Relaxed structures: In3GaAs2Sb2

Films of In3GaAs2Sb2 with (010) faces were cut to different thicknesses. Each has the bulk's composition, and bare surfaces. Indices refer to the conventional cell of the ordered crystal (Cm). On the hexagonal axes of the simpler crystal in which Ga and In aren't told apart, (010) is of the type {11-20}. The in-plane lattice was held at the bulk's, and all atoms relaxed.

In3GaAs2Sb2 (Cm), relaxed in PBEsol (GPAW):
{"group": "Cm", "cell": {"a": 14.508, "b": 4.377, "c": 7.595, "beta": 100.0}, "sites": [["As", "2a", 0.0594, 0.5, 0.1865], ["As", "2a", 0.0706, 0, 0.6906], ["Ga", "2a", 0.2435, 0, 0.7479], ["In", "2a", 0.0048, 0, 0.9976], ["In", "2a", 0.0089, 0.5, 0.5068], ["In", "2a", 0.243, 0.5, 0.2467], ["Sb", "2a", 0.3076, 0.5, 0.9233], ["Sb", "2a", 0.3122, 0, 0.4506]]}

The (010) surface of In3GaAs2Sb2 (Cm), 4.4 Å film, relaxed in r2SCAN (VASP):
16
Lattice="7.646 0.0025 0 -2.5287 14.3696 0 0 0 15.1928" pbc="T T F"
Sb 3.516 2.645 6.129
Sb -1.347 9.779 6.119
As 3.655 13.372 6.21
As 1.105 6.003 6.401
In 4.012 0.077 7.222
In 4.006 10.99 7.239
Ga 1.442 3.78 7.326
In -1.022 7.248 7.339
In 0.242 0.063 7.854
Ga 0.178 10.965 7.867
In 5.27 3.805 7.954
In 2.748 7.262 7.971
As -0.159 13.188 8.792
As 4.919 6.187 8.983
Sb -0.083 2.594 9.074
Sb 2.252 9.83 9.064

The (010) surface of In3GaAs2Sb2 (Cm), 4.4 Å film, relaxed in PBEsol (GPAW):
16
Lattice="7.595 -0.0008 0 -2.5179 14.287 0 0 0 15.1928" pbc="T T F"
Sb 3.494 2.624 6.136
Sb -1.359 9.714 6.106
As 3.626 13.295 6.202
As 1.095 5.973 6.381
In 3.988 0.079 7.235
In 3.98 10.927 7.248
In -1.017 7.21 7.34
Ga 1.435 3.751 7.351
Ga 0.176 10.895 7.842
In 0.242 0.067 7.852
In 5.239 3.784 7.945
In 2.729 7.222 7.958
As -0.164 13.117 8.812
As 4.885 6.151 8.991
Sb -0.1 2.57 9.087
Sb 2.235 9.768 9.056

The (010) surface of In3GaAs2Sb2 (Cm), 6.6 Å film, relaxed in r2SCAN (VASP):
24
Lattice="7.646 0.0025 0 -2.5287 14.3696 0 0 0 17.3856" pbc="T T F"
Sb 3.729 2.758 6.124
Sb -1.072 9.974 6.224
As 1.316 6.141 6.322
As 3.826 13.548 6.292
In 4.028 11.003 6.832
In 3.953 0.049 6.922
Ga 1.456 3.803 6.928
In -1.01 7.229 6.923
Sb -0.116 2.619 8.693
In 4.813 3.507 8.693
As 4.94 6.182 8.693
In 2.343 6.909 8.693
Sb 2.292 9.773 8.693
Ga -0.226 10.704 8.693
As -0.183 13.221 8.693
In 4.907 14.131 8.693
In 3.953 0.049 10.463
Ga 1.456 3.803 10.457
In -1.01 7.229 10.462
In 4.028 11.003 10.553
As 1.316 6.141 11.064
As 3.826 13.548 11.094
Sb -1.072 9.974 11.161
Sb 3.729 2.758 11.262

The (010) surface of In3GaAs2Sb2 (Cm), 6.6 Å film, relaxed in PBEsol (GPAW):
24
Lattice="7.595 -0.0008 0 -2.5179 14.287 0 0 0 17.3856" pbc="T T F"
Sb 3.713 2.74 6.134
Sb -1.068 9.918 6.23
As 1.315 6.121 6.317
As 3.809 13.473 6.289
In 3.94 0.054 6.945
In -0.999 7.197 6.947
In 4.002 10.939 6.864
Ga 1.442 3.771 6.95
Sb -0.144 2.589 8.693
In 4.751 3.475 8.693
As 4.896 6.14 8.693
In 2.306 6.859 8.693
Sb 2.266 9.707 8.693
Ga -0.247 10.627 8.693
As -0.191 13.151 8.693
In 4.855 14.032 8.693
In 3.94 0.054 10.441
Ga 1.442 3.771 10.435
In -0.999 7.197 10.438
In 4.002 10.939 10.521
As 1.315 6.121 11.069
As 3.809 13.473 11.096
Sb -1.068 9.918 11.155
Sb 3.713 2.74 11.252

The (010) surface of In3GaAs2Sb2 (Cm), 8.8 Å film, relaxed in r2SCAN (VASP):
32
Lattice="7.646 0.0025 0 -2.5287 14.3696 0 0 0 19.5784" pbc="T T F"
Sb 3.705 2.748 6.04
Sb -1.083 9.968 6.146
As 1.296 6.132 6.336
As 3.845 13.552 6.295
In 4.085 11.03 6.946
In 4.026 0.114 7.043
Ga 1.514 3.822 7.039
In -0.968 7.288 7.066
In 4.943 3.584 8.468
Ga -0.13 10.784 8.506
In 2.413 6.967 8.598
In 5.027 14.202 8.583
As -0.104 13.259 8.742
Sb -0.035 2.674 8.818
As 4.98 6.222 8.76
Sb 2.339 9.815 8.756
Sb 3.603 2.63 10.822
As 1.16 6.074 10.837
Sb -1.3 9.859 10.76
As 3.716 13.406 10.818
In 6.291 7.017 10.996
In 1.149 14.152 10.981
Ga 1.134 3.599 11.072
In 3.678 10.769 11.11
In 0.296 0.104 12.513
In 2.761 7.298 12.536
Ga 0.25 11.007 12.539
In 5.349 3.845 12.633
As 0.031 13.316 13.243
As 5.109 6.367 13.283
Sb 0.181 2.783 13.432
Sb 2.44 9.933 13.538

The (010) surface of In3GaAs2Sb2 (Cm), 8.8 Å film, relaxed in PBEsol (GPAW):
32
Lattice="7.595 -0.0008 0 -2.5179 14.287 0 0 0 19.5784" pbc="T T F"
Sb 3.686 2.726 6.048
Sb -1.094 9.907 6.147
As 1.293 6.112 6.33
As 3.823 13.475 6.307
In 4.057 10.967 6.995
In 4.011 0.124 7.078
Ga 1.507 3.793 7.066
In -0.956 7.257 7.091
In 4.901 3.554 8.463
Ga -0.143 10.71 8.496
In 2.391 6.924 8.596
In 4.984 14.115 8.595
Sb -0.048 2.652 8.838
As 4.943 6.179 8.765
Sb 2.316 9.75 8.781
As -0.109 13.19 8.758
Sb -1.307 9.796 10.74
Sb 3.575 2.606 10.797
As 1.15 6.046 10.821
As 3.684 13.322 10.814
In 6.243 6.972 10.983
In 1.132 14.068 10.982
Ga 1.116 3.567 11.082
In 3.642 10.697 11.115
In 0.303 0.113 12.487
In 2.752 7.267 12.5
Ga 0.248 10.936 12.512
In 5.316 3.824 12.583
As 0.034 13.255 13.248
As 5.082 6.331 13.272
Sb 0.165 2.763 13.432
Sb 2.427 9.87 13.531

The (010) surface of In3GaAs2Sb2 (Cm), 11.0 Å film, relaxed in r2SCAN (VASP):
40
Lattice="7.646 0.0025 0 -2.5287 14.3696 0 0 0 21.7712" pbc="T T F"
Sb 3.753 2.767 6.053
Sb -1.032 10.006 6.206
As 1.35 6.171 6.348
As 3.875 13.6 6.322
In 4.109 11.067 6.881
In 4.036 0.123 7.03
Ga 1.542 3.845 6.975
In -0.928 7.306 7.041
In 4.946 3.58 8.519
In 2.435 6.977 8.649
Sb 2.352 9.816 8.637
Ga -0.119 10.781 8.605
Sb -0.025 2.681 8.715
As 4.998 6.225 8.711
As -0.112 13.262 8.717
In 5.021 14.214 8.651
Sb 3.649 2.663 10.886
Ga 1.179 3.64 10.886
As 1.215 6.11 10.886
In 6.327 7.021 10.886
Sb -1.23 9.885 10.886
In 3.745 10.804 10.886
As 3.744 13.451 10.886
In 1.156 14.174 10.886
Sb -0.025 2.681 13.056
As 4.998 6.225 13.06
In 2.435 6.977 13.123
Sb 2.352 9.816 13.134
As -0.112 13.262 13.054
In 5.021 14.214 13.121
Ga -0.119 10.781 13.166
In 4.946 3.58 13.252
In 4.036 0.123 14.741
In -0.928 7.306 14.731
Ga 1.542 3.845 14.796
In 4.109 11.067 14.89
As 1.35 6.171 15.423
As 3.875 13.6 15.45
Sb -1.032 10.006 15.565
Sb 3.753 2.767 15.718

The (010) surface of In3GaAs2Sb2 (Cm), 11.0 Å film, relaxed in PBEsol (GPAW):
40
Lattice="7.595 -0.0008 0 -2.5179 14.287 0 0 0 21.7712" pbc="T T F"
Sb 3.741 2.748 6.075
Sb -1.033 9.945 6.221
As 3.851 13.526 6.332
As 1.346 6.155 6.354
In 4.085 11.006 6.925
Ga 1.539 3.819 7.009
In 4.018 0.131 7.069
In -0.919 7.273 7.078
In 4.904 3.55 8.531
Ga -0.129 10.703 8.612
Sb -0.038 2.655 8.728
As 4.956 6.182 8.722
In 2.408 6.935 8.658
Sb 2.335 9.752 8.653
As -0.122 13.191 8.73
In 4.975 14.125 8.662
Sb 3.629 2.643 10.886
Ga 1.165 3.608 10.886
As 1.201 6.084 10.886
In 6.276 6.978 10.886
Sb -1.232 9.822 10.886
In 3.714 10.735 10.886
As 3.711 13.37 10.886
In 1.141 14.096 10.886
Sb -0.038 2.655 13.043
As 4.956 6.182 13.049
As -0.122 13.191 13.041
In 2.408 6.935 13.113
Sb 2.335 9.752 13.118
In 4.975 14.125 13.109
In 4.904 3.55 13.24
Ga -0.129 10.703 13.159
In 4.018 0.131 14.702
In -0.919 7.273 14.693
Ga 1.539 3.819 14.763
In 4.085 11.006 14.846
As 1.346 6.155 15.417
As 3.851 13.526 15.439
Sb -1.033 9.945 15.551
Sb 3.741 2.748 15.697
